Relaxed structures: Sn5GeSe6

Films of Sn5GeSe6 with (010) faces were cut to different thicknesses. Each has the bulk's composition, and bare surfaces. Indices refer to the conventional cell of the ordered crystal (C2/m). On the cubic axes of the simpler crystal in which Ge and Sn aren't told apart, (010) is of the type {110}. The in-plane lattice was held at the bulk's, and all atoms relaxed.

The (010) surface of Sn5GeSe6 (C2/m), 6.2 Å film, relaxed in r2SCAN:
12
Lattice="7.294 0.0019 0 -2.4254 6.8935 0 0 0 17.1824" pbc="T T F"
Sn 0 0 6.58
Sn 2.434 3.448 6.58
Se 4.833 1.681 6.689
Se 0.035 5.214 6.689
Ge 3.647 0.001 8.591
Se 1.262 1.692 8.591
Sn -1.213 3.447 8.591
Se 3.606 5.203 8.591
Se 4.833 1.681 10.493
Se 0.035 5.214 10.493
Sn 0 0 10.602
Sn 2.434 3.448 10.603

The (010) surface of Sn5GeSe6 (C2/m), 6.2 Å film, relaxed in PBEsol:
12
Lattice="7.2108 -0.0005 0 -2.4 6.8029 0 0 0 17.1824" pbc="T T F"
Sn 0 0 6.595
Sn 2.405 3.401 6.595
Se 4.77 1.646 6.702
Se 0.041 5.156 6.702
Ge 3.605 0 8.591
Se 1.254 1.664 8.591
Sn -1.2 3.401 8.591
Se 3.557 5.138 8.591
Se 4.77 1.646 10.481
Se 0.041 5.156 10.481
Sn 0 0 10.587
Sn 2.405 3.401 10.587

The (010) surface of Sn5GeSe6 (C2/m), 12.5 Å film, relaxed in r2SCAN:
24
Lattice="7.294 0.0019 0 -2.4254 6.8935 0 0 0 23.4263" pbc="T T F"
Sn 0 0 6.261
Sn 2.434 3.448 6.257
Se 4.81 1.647 6.475
Se 0.058 5.248 6.475
Ge 3.647 0.001 8.079
Se 1.258 1.698 8.054
Se 3.61 5.197 8.054
Sn -1.213 3.447 8.24
Sn 0 0 10.749
Se 4.863 1.726 10.843
Sn 2.434 3.448 10.752
Se 0.006 5.169 10.843
Se 1.219 1.722 12.583
Se 3.65 5.173 12.583
Sn 3.647 0.001 12.675
Sn -1.213 3.447 12.677
Sn 0 0 15.186
Ge 2.434 3.448 15.347
Se 4.823 1.75 15.373
Se 0.046 5.145 15.373
Se 1.271 1.801 16.951
Se 3.598 5.094 16.951
Sn 3.647 0.001 17.17
Sn -1.213 3.447 17.165

The (010) surface of Sn5GeSe6 (C2/m), 12.5 Å film, relaxed in PBEsol:
24
Lattice="7.2108 -0.0005 0 -2.4 6.8029 0 0 0 23.4263" pbc="T T F"
Sn 0 0 6.549
Sn 2.405 3.401 6.549
Se 4.745 1.611 6.593
Se 0.066 5.191 6.593
Ge 3.605 0 8.272
Se 1.254 1.664 8.385
Sn -1.2 3.401 8.378
Se 3.557 5.138 8.385
Se 4.799 1.688 10.718
Se 0.012 5.114 10.718
Sn 0 0 10.815
Sn 2.405 3.401 10.797
Sn 3.605 0 12.629
Sn -1.2 3.401 12.611
Se 1.212 1.713 12.708
Se 3.599 5.09 12.708
Sn 0 0 15.049
Se 4.757 1.736 15.041
Se 0.054 5.066 15.041
Ge 2.405 3.401 15.155
Se 1.266 1.79 16.834
Se 3.545 5.012 16.834
Sn 3.605 0 16.878
Sn -1.2 3.401 16.877

The (010) surface of Sn5GeSe6 (C2/m), 18.7 Å film, relaxed in r2SCAN:
36
Lattice="7.294 0.0019 0 -2.4254 6.8935 0 0 0 29.6702" pbc="T T F"
Sn 0 0 6.428
Sn 2.434 3.448 6.44
Se 4.794 1.633 6.523
Se 0.075 5.262 6.523
Ge 3.647 0.001 8.174
Se 1.254 1.685 8.276
Se 3.615 5.211 8.276
Sn -1.213 3.447 8.353
Sn 0 0 10.711
Se 4.883 1.728 10.672
Sn 2.434 3.448 10.704
Se -0.015 5.167 10.672
Sn 3.647 0.001 12.698
Se 1.246 1.762 12.737
Sn -1.213 3.447 12.665
Se 3.623 5.133 12.737
Sn 0 0 14.835
Se 4.775 1.758 14.835
Ge 2.434 3.448 14.835
Se 0.093 5.138 14.835
Se 1.246 1.762 16.934
Se 3.623 5.133 16.934
Sn 3.647 0.001 16.972
Sn -1.213 3.447 17.006
Sn 0 0 18.959
Se 4.883 1.728 18.998
Sn 2.434 3.448 18.967
Se -0.015 5.167 18.998
Sn -1.213 3.447 21.318
Se 1.254 1.685 21.394
Se 3.615 5.211 21.394
Ge 3.647 0.001 21.496
Se 4.794 1.633 23.147
Se 0.075 5.262 23.147
Sn 0 0 23.242
Sn 2.434 3.448 23.231

The (010) surface of Sn5GeSe6 (C2/m), 18.7 Å film, relaxed in PBEsol:
36
Lattice="7.2108 -0.0005 0 -2.4 6.8029 0 0 0 29.6702" pbc="T T F"
Sn 0 0 6.594
Se 4.738 1.61 6.64
Sn 2.405 3.401 6.607
Se 0.073 5.192 6.64
Ge 3.605 0 8.365
Se 1.249 1.654 8.47
Sn -1.2 3.401 8.457
Se 3.562 5.149 8.47
Se 4.804 1.675 10.674
Sn 2.405 3.401 10.737
Se 0.006 5.127 10.674
Sn 0 0 10.766
Sn 3.605 0 12.72
Sn -1.2 3.401 12.702
Se 1.236 1.748 12.794
Se 3.575 5.055 12.794
Sn 0 0 14.835
Se 4.739 1.754 14.835
Ge 2.405 3.401 14.835
Se 0.072 5.048 14.835
Se 1.236 1.748 16.877
Se 3.575 5.055 16.877
Sn 3.605 0 16.951
Sn -1.2 3.401 16.968
Sn 0 0 18.904
Sn 2.405 3.401 18.933
Se 4.804 1.675 18.996
Se 0.006 5.127 18.996
Se 1.249 1.654 21.201
Sn -1.2 3.401 21.213
Se 3.562 5.149 21.201
Ge 3.605 0 21.305
Se 4.738 1.61 23.03
Se 0.073 5.192 23.03
Sn 0 0 23.076
Sn 2.405 3.401 23.063
